Tetragonal Ag2Li4BiSb from first principles

Ag2Li4BiSb was built from NaLi2Sb (Fm-3m) by replacing Na by Ag, then making a 2 + 2 superlattice of Sb and Bi (001) planes (on the ordered crystal's own axes).

Method
The geometry is from PBEsol (VASP, 520 eV cutoff) under symmetry constraints. Values from the machine-learned potential PET-MAD-S 1.6 follow a separate relaxation.

Computing times, on virtual CPUs of a shared server
Method | k-points | One run
PBEsol (VASP) | 7×7×3 | 4.9 min on 1 CPU
PET-MAD-S 1.6 | n/a | under 1 s on 1 CPU
One run is the wall time to compute the 16-atom cell from scratch, at fixed geometry with those k-points, plus any analysis of its bands, orbitals and charges, which differs between methods.

The cell's proportions changed by 24% as it relaxed. The density of states is a broadened average over interpolated bands, and can be 20% or more from the value at the Fermi level itself.

Structure
The crystal is tetragonal (P4/nmm). Its primitive cell in POSCAR format:
Ag2Li4BiSb
1.0
4.3227 0 0
0 4.3227 0
0 0 15.1943
Li Ag Bi Sb
8 4 2 2
Direct
0.5 0 0.125
0.5 0 0.625
0 0.5 0.3818
0 0.5 0.8682
0 0.5 0.125
0 0.5 0.625
0.5 0 0.3818
0.5 0 0.8682
0.5 0.5 0.997
0.5 0.5 0.5035
0 0 0.253
0 0 0.7465
0 0 0.9969
0.5 0.5 0.2531
0 0 0.5032
0.5 0.5 0.7468

Stability
At 0 K, PET-MAD-S 1.6 finds a vibration that is very soft or unstable.

Properties
Property | Method and value
Formation energy (eV/atom) | PBEsol gives −0.399, PET-MAD-S 1.6 gives −0.407
Volume per atom (Å³) | PBEsol gives 17.74, PET-MAD-S 1.6 gives 18.37
Bulk modulus (GPa) | PET-MAD-S 1.6 gives 37
Density of states within 0.4 eV of E_F (states/eV per atom) | PBEsol gives 0.18

It has no band gap in PBEsol.